Relaxed structures: HfSe2

In HfSe2, every Hf atom was replaced by Ge or Sn. Each began in the structure of HfSe2, and the atoms and the lattice relaxed within its symmetry.

HfSe2 (R-3m), relaxed in rVV10 (our DFT code):
{"group": "R-3m", "cell": {"a": 3.797, "c": 19.037}, "sites": [["Hf", "3a", 0, 0, 0], ["Se", "6c", 0, 0, 0.25]]}

HfSe2 (R-3m), relaxed in HSE06+D3(BJ) (our DFT code):
{"group": "R-3m", "cell": {"a": 3.71, "c": 18.388}, "sites": [["Hf", "3a", 0, 0, 0], ["Se", "6c", 0, 0, 0.2481]]}

HfSe2 (R-3m), relaxed in rev-vdW-DF2 (CP2K):
{"group": "R-3m", "cell": {"a": 3.752, "c": 19.142}, "sites": [["Hf", "3a", 0, 0, 0], ["Se", "6c", 0, 0, 0.2507]]}

GeSe2 (R-3m), relaxed in rVV10 (our DFT code):
{"group": "R-3m", "cell": {"a": 3.73, "c": 17.503}, "sites": [["Ge", "3a", 0, 0, 0], ["Se", "6c", 0, 0, 0.2458]]}

GeSe2 (R-3m), relaxed in HSE06+D3(BJ) (our DFT code) (doubtful: it relaxed to a cell whose proportions differ from the given one's by over 8%):
{"group": "R-3m", "cell": {"a": 3.55, "c": 18.127}, "sites": [["Ge", "3a", 0, 0, 0], ["Se", "6c", 0, 0, 0.252]]}

GeSe2 (R-3m), relaxed in rev-vdW-DF2 (CP2K):
{"group": "R-3m", "cell": {"a": 3.67, "c": 18.051}, "sites": [["Ge", "3a", 0, 0, 0], ["Se", "6c", 0, 0, 0.248]]}

SnSe2 (R-3m), relaxed in HSE06+D3(BJ) (our DFT code):
{"group": "R-3m", "cell": {"a": 3.78, "c": 18.23}, "sites": [["Se", "6c", 0, 0, 0.2477], ["Sn", "3a", 0, 0, 0]]}

GeSe2 (R-3m), held on the lattice of HfSe2, relaxed in rVV10 (our DFT code):
{"group": "R-3m", "cell": {"a": 3.797, "c": 19.032}, "sites": [["Ge", "3a", 0, 0, 0], ["Se", "6c", 0, 0, 0.2532]]}

GeSe2 (R-3m), held on the lattice of HfSe2, relaxed in r2SCAN+D3(BJ) (our DFT code):
{"group": "R-3m", "cell": {"a": 3.754, "c": 19.054}, "sites": [["Ge", "3a", 0, 0, 0], ["Se", "6c", 0, 0, 0.2571]]}

GeSe2 (R-3m), held on the lattice of HfSe2, relaxed in HSE06+D3(BJ) (our DFT code):
{"group": "R-3m", "cell": {"a": 3.71, "c": 18.387}, "sites": [["Ge", "3a", 0, 0, 0], ["Se", "6c", 0, 0, 0.2552]]}

GeSe2 (R-3m), held on the lattice of HfSe2, relaxed in rev-vdW-DF2 (CP2K):
{"group": "R-3m", "cell": {"a": 3.752, "c": 19.135}, "sites": [["Ge", "3a", 0, 0, 0], ["Se", "6c", 0, 0, 0.2537]]}
